Relaxed structures: Sc6O5

In Sc6O5, one O atom in 15 (site 3 of 3) was replaced by N or F. All runs used one cell of 33 atoms, in which the atoms and the lattice relaxed.

N substituting for O (site 3 of 3) in Sc6O5 (C2/m), 1 in 15, relaxed in r2SCAN:
33
Lattice="0.9018 -4.7258 5.1543 0.9018 4.7258 5.1543 -7.3079 0 5.1491" pbc="T T T"
O 0.002 -0.007 0.011
O -0.924 -1.557 2.576
O -0.913 1.566 2.578
Sc 0.028 -3.121 3.855
Sc -0.047 0.001 3.892
Sc -0.001 3.124 3.876
O -4.565 -1.575 5.145
O 0.9 1.575 5.147
O -1.835 -3.144 5.153
O 0.895 -1.575 5.16
O -1.835 -0.003 5.153
O -4.569 1.575 5.158
Sc -0.904 -4.719 6.418
Sc -0.935 -1.602 6.439
Sc -3.622 0.001 6.413
Sc -0.942 1.611 6.43
Sc -3.669 3.124 6.429
Sc -3.697 -3.121 6.45
O -2.745 -1.557 7.729
O -2.757 1.566 7.728
O -5.489 3.139 7.727
Sc -1.826 -3.115 9.029
Sc -4.579 -1.634 9.008
Sc -1.864 0.006 9.042
Sc -4.565 1.597 9.025
Sc -1.833 3.124 9.021
O -0.933 -1.57 10.307
O -3.672 -0.007 10.294
Sc -5.51 -3.128 11.583
Sc -5.445 0.02 11.589
Sc -5.497 3.092 11.601
N -4.587 1.567 12.881
Sc -3.729 0.02 14.173

N substituting for O (site 3 of 3) in Sc6O5 (C2/m), 1 in 15, relaxed in PBEsol:
33
Lattice="0.8974 -4.6934 5.1133 0.8974 4.6934 5.1133 -7.2543 0 5.105" pbc="T T T"
O 0.001 -0.004 0.005
O -0.917 -1.55 2.554
O -0.907 1.557 2.556
Sc 0.032 -3.091 3.831
Sc -0.054 0.001 3.867
Sc 0.006 3.093 3.852
O -4.532 -1.557 5.106
O 0.892 -1.557 5.115
O -1.82 -0.003 5.111
O -4.537 1.556 5.112
O 0.897 1.556 5.109
Sc -0.88 -4.688 6.357
Sc -3.672 -3.091 6.39
Sc -0.932 -1.599 6.376
Sc -3.586 0.001 6.354
Sc -0.938 1.605 6.369
Sc -3.646 3.093 6.369
O -2.723 -1.55 7.667
O -2.732 1.557 7.665
O -5.447 3.121 7.663
Sc -4.538 -1.626 8.942
Sc -1.804 -3.089 8.965
Sc -1.862 0.006 8.977
Sc -4.524 1.597 8.959
Sc -1.811 3.094 8.959
O -0.922 -1.55 10.224
O -3.641 -0.004 10.216
O -0.922 1.559 10.224
Sc -5.473 -3.097 11.48
Sc -5.394 0.019 11.485
Sc -5.459 3.067 11.497
N -4.55 1.556 12.776
Sc -3.705 0.019 14.068

N substituting for O (site 3 of 3) in Sc6O5 (C2/m), 1 in 15, relaxed in HSE06:
33
Lattice="0.8987 -4.7139 5.1364 0.8987 4.7139 5.1364 -7.2987 0 5.134" pbc="T T T"
O -0.925 -1.545 2.569
O -0.908 1.559 2.571
Sc 0.027 -3.113 3.844
Sc -0.056 0.001 3.889
Sc -0.005 3.114 3.872
O -1.834 -3.136 5.136
O -4.559 -1.568 5.128
O 0.892 -1.568 5.144
O -1.834 -0.004 5.136
O -4.566 1.568 5.144
O -7.291 -0.008 5.151
Sc -3.695 -3.113 6.427
Sc -0.935 -1.603 6.413
Sc -3.611 0.001 6.383
Sc -0.945 1.615 6.402
Sc -3.662 3.114 6.399
O -2.743 -1.545 7.703
O -2.759 1.559 7.701
O -5.483 3.125 7.703
Sc -1.824 -3.099 9.006
Sc -4.577 -1.637 8.981
Sc -1.864 0.008 9.02
Sc -4.56 1.597 9.003
Sc -1.834 3.111 8.995
O -0.935 -1.563 10.272
O -3.676 -0.008 10.254
O -6.4 1.568 10.262
Sc -5.507 -3.117 11.539
Sc -0.006 0.008 11.524
Sc -5.436 0.022 11.552
Sc -5.49 3.077 11.561
N -4.584 1.561 12.839
Sc -3.733 0.022 14.127

F substituting for O (site 3 of 3) in Sc6O5 (C2/m), 1 in 15, relaxed in r2SCAN:
33
Lattice="0.9172 -4.7565 5.1464 0.9172 4.7565 5.1464 -7.3109 0 5.1197" pbc="T T T"
Sc -1.769 -0.01 1.272
Sc 0.031 0.002 3.828
Sc -0.069 -3.131 3.898
Sc -2.725 -1.604 3.869
Sc -2.731 1.588 3.87
Sc 0.021 3.133 3.856
Sc -5.443 -0.077 3.958
O 0.895 -1.617 5.113
O -1.825 -0.004 5.138
O -4.546 -1.617 5.162
O 0.912 1.594 5.165
Sc -3.582 -3.131 6.377
Sc -0.926 -1.604 6.406
Sc -3.682 0.002 6.447
Sc -0.92 1.588 6.405
Sc -3.672 3.133 6.419
O -0.01 -3.168 7.707
O -2.732 -1.596 7.72
O -2.723 1.589 7.714
O -0.002 3.16 7.702
Sc -1.882 -0.01 9.003
Sc -4.564 1.616 9.007
Sc -4.515 -1.515 9.063
O 1.788 0.04 10.21
O -3.646 -3.163 10.256
O -0.908 -1.58 10.284
O -0.908 1.578 10.284
O -3.605 0.04 10.358
Sc -5.519 -0.077 11.437
Sc -5.48 -3.141 11.534
Sc -5.529 3.242 11.478
O -4.564 -1.514 12.844
F -4.564 1.497 12.844

F substituting for O (site 3 of 3) in Sc6O5 (C2/m), 1 in 15, relaxed in PBEsol:
33
Lattice="0.9027 -4.7145 5.1055 0.9027 4.7145 5.1055 -7.2767 0 5.0935" pbc="T T T"
Sc -0.028 0.004 3.841
Sc -2.721 1.595 3.847
Sc 0.014 3.108 3.842
Sc -0.074 -3.112 3.89
Sc -5.443 -0.075 3.922
O -4.537 -1.582 5.133
O 0.89 -1.582 5.07
O -1.824 0 5.101
O -4.549 1.559 5.085
O 0.901 1.559 5.118
Sc -3.574 -3.112 6.313
Sc -0.933 -1.605 6.356
Sc -3.62 0.004 6.362
Sc -0.927 1.595 6.355
Sc -3.662 3.108 6.361
Sc -0.861 4.701 6.355
O -0.016 -3.148 7.653
O -2.742 -1.576 7.656
O -2.729 1.567 7.656
O -0.003 3.138 7.653
Sc -4.495 -1.521 9.01
Sc -1.883 -0.013 8.953
Sc -4.545 1.614 8.954
Sc -1.812 3.11 8.952
O -0.921 -1.562 10.207
O -3.624 0.032 10.249
O 1.782 0.032 10.165
O -0.921 1.552 10.207
Sc -5.477 -3.1 11.448
Sc -5.482 -0.075 11.375
Sc -5.526 3.194 11.392
O -4.559 -1.538 12.754
F -4.559 1.558 12.754

F substituting for O (site 3 of 3) in Sc6O5 (C2/m), 1 in 15, relaxed in HSE06:
33
Lattice="0.926 -4.7665 5.142 0.926 4.7665 5.142 -7.2633 0 5.0944" pbc="T T T"
Sc -1.737 -0.004 1.271
Sc 0.091 0.003 3.783
Sc -0.053 -3.109 3.888
Sc -2.693 -1.598 3.862
Sc -2.693 1.586 3.878
Sc 0.041 3.121 3.854
Sc -5.399 -0.087 3.965
O -1.804 -3.172 5.126
O -4.501 -1.626 5.133
O 0.893 -1.626 5.119
O -1.804 -0.015 5.126
O 0.921 1.6 5.172
Sc -3.554 -3.109 6.364
Sc -0.914 -1.598 6.391
Sc -0.915 1.586 6.374
Sc -3.649 3.121 6.398
Sc -3.699 0.003 6.469
O 0.002 -3.164 7.69
O -2.682 -1.609 7.712
O -2.683 1.603 7.705
O 0 3.157 7.682
Sc -4.464 -1.502 9.049
Sc -1.871 -0.004 8.981
Sc -4.523 1.61 8.99
O -3.602 -3.166 10.222
O 1.78 0.053 10.158
O -0.878 -1.567 10.268
O -3.536 0.053 10.379
Sc -5.472 -0.087 11.382
Sc -5.481 3.264 11.44
Sc -5.422 -3.156 11.499
O -4.509 -1.487 12.815
F -4.509 1.392 12.815
